MoCu5 (R32)

MoCu5 was built from WAl5 (R32) by replacing W by Mo, then replacing Al by Cu.

Our DFT code relaxed the cell in PBEsol, with our DFT code's soft PAW datasets, plane waves to 420 eV, Gaussian smearing of 0.1 eV. That geometry also served for r2SCAN (VASP). A copy was also relaxed with the hybrid HSE06 (our DFT code) and the machine-learned potential PET-OMat-S.

Computing times, on virtual CPUs of a shared AMD EPYC server
Method | k-points | One run
PBEsol (our DFT code) | 9×9×9 | 85 s on 1 CPU
r2SCAN (VASP) | 9×9×9 | not given
v2-sregTM (VASP) | 9×9×9 | not given
HSE06 (our DFT code) | 7×7×7 | 89 s on 8 CPUs
HISS (our DFT code) | 7×7×7 | 66 s on 8 CPUs
PET-OMat-S | n/a | 1.1 s on 1 CPU
PBEsol+DMFT (w2dynamics) | 12×12×12 | not given
One run is the wall time to compute the 6-atom cell from scratch, at fixed geometry with those k-points, plus any analysis of its bands, orbitals and charges, which differs between methods. DMFT's k-points and times are for primitive cells, which can have fewer atoms, and one run covers its bands and all the iterations of its loop.

HSE06 tends to make a metal's bands too wide and its moments too large, so a GGA is often nearer to measurement. The density of states is a broadened average over interpolated bands, and can be 20% or more from the value at the Fermi level itself. The spins were started parallel, and another order may lie lower.

The crystal is trigonal (R32). Its primitive cell in fractional coordinates:
a, b, c = 4.975, 4.975, 4.975 Å; α, β, γ = 53.14°, 53.14°, 53.14°
Cu 0.3302 0.3302 0.3302
Cu 0.6698 0.6698 0.6698
Cu 0.1737 0.8263 0.5
Cu 0.5 0.1737 0.8263
Cu 0.8263 0.5 0.1737
Mo 0 0 0

Property | Method and value
Formation energy (eV/atom) | PBEsol gives 0.297, PET-OMat-S gives 0.286
Spin moment per atom (μB) | PBEsol gives 0.17, HSE06 gives 0.41, r2SCAN gives 0.24
Volume per atom (Å³) | PBEsol gives 12.18, PET-OMat-S gives 12.68
Bulk modulus (GPa) | PET-OMat-S gives 157
Density of states within 0.4 eV of E_F (states/eV per atom) | PBEsol gives 0.75, HSE06 gives 0.35, r2SCAN gives 0.57

It has no band gap in PBEsol, and the states at the Fermi level are mainly Mo d and Cu d. It has none in HSE06 or HISS either. Dynamical mean-field theory (PBEsol+DMFT in w2dynamics; U = 9.4 eV and J = 0.98 eV on Cu d; U = 3.2 eV and J = 0.53 eV on Mo d) describes the paramagnet at 600 K. Such results depend on U and J. The paramagnet is a metal whose quasiparticles are damped, so its mass enhancement is rough. It has a mass enhancement of 1.6 and unscreened d moments of up to 1.1 μB.

At 0 K, PET-OMat-S finds no imaginary vibration in a supercell of 48 atoms. In PBEsol it is unstable against its elements.